Relaxed structures: In7GaTe2Se6

In In7GaTe2Se6, one Se atom in 12 (site 6 of 6) was replaced by Br or Sb. All runs used one cell of 32 atoms, in which the atoms and the lattice relaxed.

Br substituting for Se (site 6 of 6) in In7GaTe2Se6 (Pm), 1 in 12, relaxed in r2SCAN+D3(BJ):
32
Lattice="0 -8.2491 0 -7.0654 4.1246 0.0241 0.0541 4.1246 -16.9496" pbc="T T T"
In -2.299 0 -15.46
In -5.849 2.061 -15.448
In -2.299 4.125 -15.449
In -5.849 6.188 -15.448
Se -4.669 4.125 -14.253
Se -1.136 -2.059 -14.227
Se -4.664 0 -14.245
Se -1.136 2.059 -14.227
Se -5.707 -2.083 -11.219
Se -5.707 2.083 -11.219
Se -2.374 -4.125 -11.149
Br -2.41 0 -10.871
Ga -3.552 -2.295 -10.003
In -6.933 0 -10.001
Ga -3.552 2.295 -10.003
In -6.702 4.125 -9.884
In -3.584 -2.184 -7.385
In -3.584 2.184 -7.385
In -7.012 0 -7.217
In 0.02 0 -7.179
Te -2.474 0 -6.005
Te -2.331 -4.125 -5.797
Te -5.853 -2.061 -5.723
Te -5.853 2.061 -5.723
Se -1.21 -6.192 -2.537
Se -4.736 -4.125 -2.505
Se -1.21 -2.057 -2.537
Se -4.736 0 -2.495
In -2.362 -4.125 -1.306
In -5.913 -2.066 -1.288
In -2.363 0 -1.293
In -5.913 2.066 -1.288

Br substituting for Se (site 6 of 6) in In7GaTe2Se6 (Pm), 1 in 12, relaxed in rVV10:
32
Lattice="0 -8.4405 0 -7.2281 4.2203 0.0226 0.0524 4.2203 -16.8012" pbc="T T T"
In -2.351 0 -15.289
In -5.987 2.108 -15.282
In -2.351 4.22 -15.278
In -5.987 6.332 -15.282
Se -4.776 0 -14.058
Se -4.78 4.22 -14.067
Se -1.163 -2.107 -14.031
Se -1.163 2.107 -14.031
Se -5.846 -2.128 -11.187
Se -5.846 2.128 -11.187
Se -2.428 4.22 -11.119
Br -2.473 0 -10.88
Ga -3.622 -2.322 -9.954
Ga -3.622 2.322 -9.954
In -7.095 0 -9.948
In -6.918 4.22 -9.842
In -3.649 -2.192 -7.269
In -3.649 2.192 -7.269
In -7.188 0 -7.115
In -0.002 0 -7.056
Te -2.525 0 -5.81
Te -2.402 -4.22 -5.684
Te -5.987 -2.105 -5.611
Te -5.987 2.105 -5.611
Se -1.235 -6.336 -2.598
Se -4.843 -4.22 -2.56
Se -1.235 -2.105 -2.598
Se -4.84 0 -2.55
In -2.411 -4.22 -1.337
In -6.046 -2.113 -1.319
In -2.409 0 -1.323
In -6.046 2.113 -1.319

Sb substituting for Se (site 6 of 6) in In7GaTe2Se6 (Pm), 1 in 12, relaxed in r2SCAN+D3(BJ):
32
Lattice="0 -8.2177 0 -7.1291 4.1089 0.0081 0.018 4.1089 -16.7467" pbc="T T T"
In -2.342 0 -15.263
In -5.922 2.056 -15.241
In -2.349 4.109 -15.246
In -5.922 6.162 -15.241
Se -4.715 0 -14.055
Se -1.165 -2.052 -14.036
Se -1.165 2.052 -14.036
Se -4.725 4.109 -14.047
Sb -2.459 0 -11.151
Se -5.843 -2.062 -10.995
Se -5.843 2.062 -10.995
Se -2.497 4.109 -10.886
Ga -3.59 -2.051 -9.956
Ga -3.59 2.051 -9.956
In -7.109 0 -9.854
In -7.114 4.109 -9.889
In -3.589 -2.066 -7.311
In -3.589 2.066 -7.311
In -7.117 0 -7.088
In -7.077 4.109 -7.117
Te -2.426 -4.109 -5.768
Te -2.406 0 -5.821
Te -5.883 -2.05 -5.663
Te -5.883 2.05 -5.663
Se -1.181 -6.166 -2.521
Se -4.748 -4.109 -2.491
Se -1.181 -2.052 -2.521
Se -4.747 0 -2.493
In -2.363 -4.109 -1.307
In -5.942 -2.054 -1.288
In -2.365 0 -1.297
In -5.942 2.054 -1.288

Sb substituting for Se (site 6 of 6) in In7GaTe2Se6 (Pm), 1 in 12, relaxed in rVV10:
32
Lattice="0 -8.4102 0 -7.2955 4.2051 0.0127 0.0292 4.2051 -16.671" pbc="T T T"
In -2.382 0 -15.195
In -6.05 2.106 -15.131
In -2.395 4.205 -15.139
In -6.05 6.305 -15.131
Se -1.187 -2.092 -13.919
Se -4.801 0 -13.941
Se -1.187 2.092 -13.919
Se -4.824 4.205 -13.916
Sb -2.509 0 -11.166
Se -5.977 -2.111 -10.989
Se -5.977 2.111 -10.989
Se -2.547 4.205 -10.899
Ga -3.662 -2.097 -9.94
In 0.017 0 -9.878
Ga -3.662 2.097 -9.94
In -7.276 0 -9.826
In -3.663 -2.119 -7.238
In -3.663 2.119 -7.238
In 0.013 -4.205 -7.016
In -7.242 4.205 -7.037
Te -2.476 -4.205 -5.664
Te -2.46 0 -5.729
Te -6.013 -2.099 -5.571
Te -6.013 2.099 -5.571
Se -1.206 -6.317 -2.579
Se -1.206 -2.093 -2.579
Se -4.866 -4.205 -2.542
Se -4.859 0 -2.538
In -2.416 -4.205 -1.363
In -6.081 -2.102 -1.309
In -2.422 0 -1.322
In -6.081 2.102 -1.309
